Relaxed structures: AlBN2

One point defect at a time was put into AlBN2: B vacancy (site 1 of 2); B-on-Al antisite (4-fold site); B interstitial. The perfect cell has 32 atoms. Its lattice was held, and the atoms relaxed.

A neutral B vacancy (site 1 of 2) in AlBN2 (Cm), 32-atom cell, spin-polarized, relaxed in PBE (VASP):
31
Lattice="4.4157 1.3378 4.3507 -5.6867 4.0134 0.3838 -1.271 -5.3512 4.7345" pbc="T T T"
Al -0.017 -1.327 2.386
Al -2.975 -0.004 2.393
Al 0 1.332 2.406
Al -2.97 2.68 2.395
N 1.553 -0.005 2.703
N -1.215 -2.641 3.089
N -1.206 0.004 3.078
N -4.103 1.334 3.099
N -1.213 2.645 3.092
B 1.65 -0.003 4.237
B 1.63 2.677 4.24
B -1.34 -2.554 4.577
B -4.148 -1.337 4.616
B -1.329 0.004 4.572
B -4.115 1.329 4.615
B -1.346 2.558 4.58
N 1.496 -1.349 4.886
N 1.55 1.335 4.887
N -1.486 -3.736 5.34
N -4.223 -2.671 5.275
N -1.394 -1.271 5.269
N -4.256 -0.001 5.275
N -1.385 1.274 5.268
N -1.554 3.742 5.327
Al 1.436 -1.346 6.751
Al -1.331 -1.323 7.157
Al -4.229 0.004 7.165
Al -1.336 1.323 7.152
N 0.303 -2.671 7.463
N 0.311 -0.001 7.453
N -2.505 -0.001 7.737

A neutral B-on-Al antisite (4-fold site) in AlBN2 (Cm), 32-atom cell, relaxed in PBE (VASP):
32
Lattice="4.4157 1.3378 4.3507 -5.6867 4.0134 0.3838 -1.271 -5.3512 4.7345" pbc="T T T"
Al -0.076 -1.35 2.385
Al -3.019 -0.018 2.415
Al 0.03 1.352 2.373
Al -2.912 2.685 2.41
N 1.772 0.093 2.664
N -1.253 -2.646 3.084
N -1.183 0.02 3.078
N -1.122 2.67 3.104
N -4.105 1.34 3.164
B 1.69 0.018 4.197
B 1.697 2.623 4.2
B -1.364 -2.661 4.574
B -1.316 0.017 4.569
B -1.297 2.683 4.585
B -4.144 -1.35 4.721
B -4.097 1.323 4.703
N 1.516 -1.308 4.878
N 1.547 1.317 4.893
N -1.427 -4.01 5.231
N -1.398 4.031 5.242
N -4.135 -2.73 5.274
N -1.415 -1.322 5.252
N -1.401 1.348 5.263
N -4.216 -0.01 5.472
Al 1.388 -1.377 6.737
B 1.384 -4.019 6.783
Al -1.505 -1.244 7.102
Al -1.469 1.327 7.132
N 0.497 -2.828 7.405
N 0.16 -0.012 7.522
N -2.785 0.012 7.742
B 2.962 -4 8.896

A neutral B interstitial in AlBN2 (Cm), 32-atom cell, spin-polarized, relaxed in PBE (VASP):
33
Lattice="4.4157 1.3378 4.3507 -5.6867 4.0134 0.3838 -1.271 -5.3512 4.7345" pbc="T T T"
Al -0.615 1.002 2.093
Al 0.196 -1.498 2.311
Al -3.383 0.241 2.357
N 1.13 0.214 2.736
Al -2.592 3.076 2.687
N -1.656 -0.39 2.922
N -0.864 -2.925 3.043
N -0.803 2.489 3.134
N -3.806 1.78 3.264
B 1.314 0.266 4.245
B -0.573 -3.447 4.372
B -1.685 -0.149 4.441
B 1.786 2.791 4.355
B -1.486 4.966 4.434
B -4.132 -0.664 4.502
B -1.176 2.437 4.529
B -4.113 1.825 4.694
N 1.316 1.538 4.89
N 1.473 -0.95 5.037
N -1.351 -4.441 5.06
N -1.66 1.178 5.068
B -2.987 -1.654 5.228
N -4.768 0.578 5.229
N -1.308 3.744 5.195
N -1.596 -1.322 5.383
N -3.574 -2.903 5.703
Al 0.953 -3.815 6.715
Al -1.857 0.861 6.839
Al 1.832 -0.906 6.931
Al -0.971 -1.518 7.15
N -0.169 0.282 7.456
N 0.682 -2.261 7.631
N -3.044 -0.426 7.67
